Computed properties of BaTiS3 (R-3c)

This crystal was built from BaHfS3 (R-3c) by replacing Hf by Ti.

The geometry is from HSE06 (our DFT code, 420 eV cutoff) under symmetry constraints. Values from r2SCAN (our DFT code) and the machine-learned potential MACE-MPA-0 follow a separate relaxation.

Computing times, on virtual CPUs of a shared AMD EPYC server
Method | k-points | One run
HSE06 (our DFT code) | 5×5×5 | 39 s on 4 CPUs
HSE06 (VASP) | 3×3×3 | not given
r2SCAN (our DFT code) | 5×5×5 | 33 s on 1 CPU
r2SCAN+D3(BJ)-ATM (our DFT code) | 5×5×5 | 16 s on 1 CPU
MS1 (VASP) | 5×5×5 | not given
r2SCANh (VASP) | 3×3×3 | not given
MACE-MPA-0 | n/a | under 1 s on 1 CPU
PBEsol+DMFT (w2dynamics) | 6×6×6 | not given
One run is the wall time to compute the 10-atom cell from scratch, at fixed geometry with those k-points, plus any analysis of its bands, orbitals and charges, which differs between methods. Semilocal runs correct the energies, forces and stresses of HSE06 (VASP) for a coarse k-mesh, and a single run's time leaves them out. DMFT's k-points and times are for primitive cells, which can have fewer atoms, and one run covers its bands and all the iterations of its loop.

A machine-learned potential finds that this structure, once disturbed, distorts and gains at least 15 meV per atom. The formation energy's elemental references include the S8 molecule.

data_BaTiS3
_symmetry_space_group_name_H-M 'R-3c'
_symmetry_Int_Tables_number 167
_cell_length_a 6.816
_cell_length_b 6.816
_cell_length_c 16.452
_cell_angle_alpha 90
_cell_angle_beta 90
_cell_angle_gamma 120
loop_
_atom_site_label
_atom_site_fract_x
_atom_site_fract_y
_atom_site_fract_z
S1 0 0.4631 0.25
Ba1 0 0 0.25
Ti1 0 0 0

Method | Band gap (eV) | Formation energy (eV/atom) | Volume per atom (Å³) | Highest TO phonon at Γ (cm⁻¹)
HSE06 | 0.71 | −1.803 | 22.06 | n/a
r2SCAN | 0.27 | −1.924 | 22.39 | n/a
MACE-MPA-0 | n/a | −1.613 | 22.41 | 384

In HSE06 the gap is direct; the valence edge is mainly S p; the conduction edge is mainly Ti d. Local-orbital vdW-DF-C09 in the program SIESTA disagrees on the band gap, giving 0.00 eV. PBEsol in our DFT code disagrees on the band gap, giving 0.00 eV. Dynamical mean-field theory (PBEsol+DMFT in w2dynamics; U = 3.7 eV and J = 0.57 eV on Ti d; a static U of 3 eV on S p) describes the paramagnet at 600 K. Such results depend on U and J, and a gap is typically 0.6 eV off. The paramagnet is an insulator, whose states are 3% Ti d just below the gap and 83% just above. It has a gap of about 0.3 eV and no large unscreened d moment.

A sample of this composition has been made, with a cell that fits P63cm (Chen et al., 2022).

At 0 K, PBEsol in our DFT code finds it unstable against strain.